Relaxed structures: Cu2ZnSnS2Te2

Hydrostatic pressure was applied to Cu2ZnSnS2Te2. The atoms and the lattice relaxed at each pressure.

Cu2ZnSnS2Te2 (Fmm2), relaxed in N12 (VASP):
{"group": "Fmm2", "cell": {"a": 8.011, "b": 8.186, "c": 11.537}, "sites": [["Cu", "8b", 0.25, 0.25, 0.0095], ["S", "8d", 0.2478, 0, 0.1033], ["Sn", "4a", 0, 0, 0.7293], ["Te", "8c", 0, 0.2342, 0.3714], ["Zn", "4a", 0, 0, 0.217]]}

Cu2ZnSnS2Te2 (Fmm2), relaxed in LDA (CP2K):
{"group": "Fmm2", "cell": {"a": 7.964, "b": 8.08, "c": 11.422}, "sites": [["Cu", "8b", 0.25, 0.25, 0.0107], ["S", "8d", 0.2444, 0, 0.1013], ["Sn", "4a", 0, 0, 0.7282], ["Te", "8c", 0, 0.2342, 0.3729], ["Zn", "4a", 0, 0, 0.2169]]}

Cu2ZnSnS2Te2 (Fmm2), at 2 GPa, relaxed in r2SCAN (our DFT code):
{"group": "Fmm2", "cell": {"a": 7.99, "b": 8.156, "c": 11.435}, "sites": [["Cu", "8b", 0.25, 0.25, 0.0104], ["S", "8d", 0.2461, 0, 0.1022], ["Sn", "4a", 0, 0, 0.7289], ["Te", "8c", 0, 0.2341, 0.372], ["Zn", "4a", 0, 0, 0.2169]]}

Cu2ZnSnS2Te2 (Fmm2), at 2 GPa, relaxed in PBEsol (our DFT code):
{"group": "Fmm2", "cell": {"a": 7.938, "b": 8.073, "c": 11.366}, "sites": [["Cu", "8b", 0.25, 0.25, 0.0105], ["S", "8d", 0.2443, 0, 0.1007], ["Sn", "4a", 0, 0, 0.7291], ["Te", "8c", 0, 0.2314, 0.3738], ["Zn", "4a", 0, 0, 0.2157]]}

Cu2ZnSnS2Te2 (Fmm2), at 2 GPa, relaxed in HSE06 (our DFT code):
{"group": "Fmm2", "cell": {"a": 7.975, "b": 8.217, "c": 11.512}, "sites": [["Cu", "8b", 0.25, 0.25, 0.0102], ["S", "8d", 0.2499, 0, 0.104], ["Sn", "4a", 0, 0, 0.7304], ["Te", "8c", 0, 0.2352, 0.3698], ["Zn", "4a", 0, 0, 0.2166]]}

Cu2ZnSnS2Te2 (Fmm2), at 4 GPa, relaxed in r2SCAN (our DFT code):
{"group": "Fmm2", "cell": {"a": 7.913, "b": 8.092, "c": 11.331}, "sites": [["Cu", "8b", 0.25, 0.25, 0.0108], ["S", "8d", 0.246, 0, 0.1018], ["Sn", "4a", 0, 0, 0.7293], ["Te", "8c", 0, 0.2332, 0.372], ["Zn", "4a", 0, 0, 0.2162]]}

Cu2ZnSnS2Te2 (Fmm2), at 4 GPa, relaxed in PBEsol (our DFT code):
{"group": "Fmm2", "cell": {"a": 7.859, "b": 8.014, "c": 11.272}, "sites": [["Cu", "8b", 0.25, 0.25, 0.0111], ["S", "8d", 0.2442, 0, 0.1004], ["Sn", "4a", 0, 0, 0.7295], ["Te", "8c", 0, 0.2306, 0.3737], ["Zn", "4a", 0, 0, 0.2151]]}

Cu2ZnSnS2Te2 (Fmm2), at 4 GPa, relaxed in HSE06 (our DFT code):
{"group": "Fmm2", "cell": {"a": 7.896, "b": 8.149, "c": 11.398}, "sites": [["Cu", "8b", 0.25, 0.25, 0.0108], ["S", "8d", 0.2496, 0, 0.1033], ["Sn", "4a", 0, 0, 0.7308], ["Te", "8c", 0, 0.2341, 0.37], ["Zn", "4a", 0, 0, 0.2157]]}

Cu2ZnSnS2Te2 (Fmm2), at 8 GPa, relaxed in r2SCAN (our DFT code):
{"group": "Fmm2", "cell": {"a": 7.78, "b": 7.989, "c": 11.16}, "sites": [["Cu", "8b", 0.25, 0.25, 0.0117], ["S", "8d", 0.2458, 0, 0.1011], ["Sn", "4a", 0, 0, 0.73], ["Te", "8c", 0, 0.2316, 0.3721], ["Zn", "4a", 0, 0, 0.215]]}

Cu2ZnSnS2Te2 (Fmm2), at 8 GPa, relaxed in PBEsol (our DFT code):
{"group": "Fmm2", "cell": {"a": 7.727, "b": 7.92, "c": 11.097}, "sites": [["Cu", "8b", 0.25, 0.25, 0.0121], ["S", "8d", 0.2445, 0, 0.0998], ["Sn", "4a", 0, 0, 0.7305], ["Te", "8c", 0, 0.2293, 0.3733], ["Zn", "4a", 0, 0, 0.214]]}

Cu2ZnSnS2Te2 (Fmm2), at 8 GPa, relaxed in N12 (VASP):
{"group": "Fmm2", "cell": {"a": 7.705, "b": 7.935, "c": 11.135}, "sites": [["Cu", "8b", 0.25, 0.25, 0.0116], ["S", "8d", 0.2478, 0, 0.1015], ["Sn", "4a", 0, 0, 0.7319], ["Te", "8c", 0, 0.2296, 0.3718], ["Zn", "4a", 0, 0, 0.2131]]}

Cu2ZnSnS2Te2 (Fmm2), at 8 GPa, relaxed in HSE06 (our DFT code):
{"group": "Fmm2", "cell": {"a": 7.761, "b": 8.04, "c": 11.207}, "sites": [["Cu", "8b", 0.25, 0.25, 0.0118], ["S", "8d", 0.2493, 0, 0.1022], ["Sn", "4a", 0, 0, 0.7318], ["Te", "8c", 0, 0.2322, 0.3703], ["Zn", "4a", 0, 0, 0.2142]]}

Cu2ZnSnS2Te2 (Fmm2), at 8 GPa, relaxed in LDA (CP2K):
{"group": "Fmm2", "cell": {"a": 7.68, "b": 7.866, "c": 11.072}, "sites": [["Cu", "8b", 0.25, 0.25, 0.0125], ["S", "8d", 0.2446, 0, 0.1004], ["Sn", "4a", 0, 0, 0.7293], ["Te", "8c", 0, 0.2321, 0.3723], ["Zn", "4a", 0, 0, 0.215]]}
